Crystal record: Sr2Ga3Al5 (P-4m2)

The starting structure is a calculated one from the Alexandria database (agm003343479).

r2SCAN: meta-GGA DFT (our DFT code), gave the structure
PBEsol: plane-wave DFT (our DFT code), relaxed for itself
PET-MAD-S 1.6: machine-learned potential, relaxed for itself

Computing times, on virtual CPUs of a shared AMD EPYC server
Method | k-points | One run
r2SCAN (our DFT code) | 7×7×3 | 46 s on 1 CPU
PBEsol (our DFT code) | 7×7×3 | 21 s on 1 CPU
r2SCAN+rVV10 (our DFT code) | 7×7×3 | 24 s on 1 CPU
HSE06 (our DFT code) | 7×7×3 | 75 s on 4 CPUs
HISS (our DFT code) | 7×7×3 | 1.7 min on 4 CPUs
PET-MAD-S 1.6 | n/a | under 1 s on 1 CPU
One run is the wall time to compute the 10-atom cell from scratch, at fixed geometry with those k-points, plus any analysis of its bands, orbitals and charges, which differs between methods.

The resistivity is only the part that phonons cause in a perfect, ordered crystal, by the Boltzmann equation with harmonic phonons and no thermal expansion. In tests, half of 74 compounds measured 1.1 to 2 times r2SCAN's value, or 1.2 to 2.1 times PBEsol's, in part from their defects. A quarter measured more, carbides often several times as much, and a few about a third less than was computed. The mean over directions is the inverse of the mean conductivity, and is near a polycrystal's value.

{"space_group": "P-4m2 (No. 115)", "abc_angstrom": [4.416, 4.416, 11.021], "angles": [90, 90, 90], "sites": [["Al", "1b", 0.5, 0.5, 0], ["Al", "1c", 0.5, 0.5, 0.5], ["Al", "1d", 0, 0, 0.5], ["Al", "2g", 0.5, 0, 0.3636], ["Ga", "1a", 0, 0, 0], ["Ga", "2g", 0.5, 0, 0.131], ["Sr", "2g", 0, 0.5, 0.2452]]}

At 0 K, r2SCAN finds no imaginary vibration in a supercell of 180 atoms.

Method | Formation energy (eV/atom) | Volume per atom (Å³) | Resistivity from phonons at 300 K (mean over directions), in μΩ cm | Bulk modulus (GPa)
r2SCAN | −0.365 | 21.49 | 24.1 | n/a
PBEsol | −0.324 | 21.07 | 22.5 | 58
PET-MAD-S 1.6 | −0.365 | 21.53 | n/a | 54

It has no band gap in r2SCAN. It has none in HSE06 or HISS either. GAM in the program VASP disagrees on the formation energy, giving 0.115 eV/atom.